Crystal record: BiMn2SbO6 (R3)

The starting structure is that of BiFeO3 (R3c), with half of the Bi replaced by Sb and Fe replaced by Mn in one ordered arrangement.

Method
PBE: plane-wave DFT (VASP), gave the structure

Computing times, on virtual CPUs of a shared server
Method | k-points | One run
PBE (VASP) | 5×5×5 | 3.2 min on 2 CPUs
One run is the wall time to compute the 10-atom cell from scratch, at fixed geometry with those k-points, plus any analysis of its bands, orbitals and charges, which differs between methods.

A machine-learned potential finds that this structure, once disturbed, distorts and gains at least 6 meV per atom. PBE often misses the gap of magnetic compounds like this one. The formation energy's elemental references include antiferromagnetic fcc Mn. The spins were started parallel.

Structure
The crystal is trigonal (R3). Its primitive cell in extended XYZ format, in Å:
10
Lattice="2.7986 1.6158 4.6972 -2.7986 1.6158 4.6972 0 -3.2316 4.6972" pbc="T T T"
O -2.471 0.105 6.33
O 1.327 2.088 6.33
O 1.145 -2.193 6.33
O -1.178 1.028 8.745
O 1.479 0.506 8.745
O -0.301 -1.534 8.745
Mn 0 0 3.107
Mn 0 0 10.034
Sb 0 0 0.168
Bi 0 0 7.048

Mn has 6 O at 1.96 to 2.14 Å; Bi has 6 O at 2.31 to 2.58 Å; Sb has 3 O at 2.13 Å.

Properties
Property | PBE
Formation energy (eV/atom) | −1.433
Spin moment per atom (μB) | 0.80
Volume per atom (Å³) | 12.74

It has no band gap in PBE.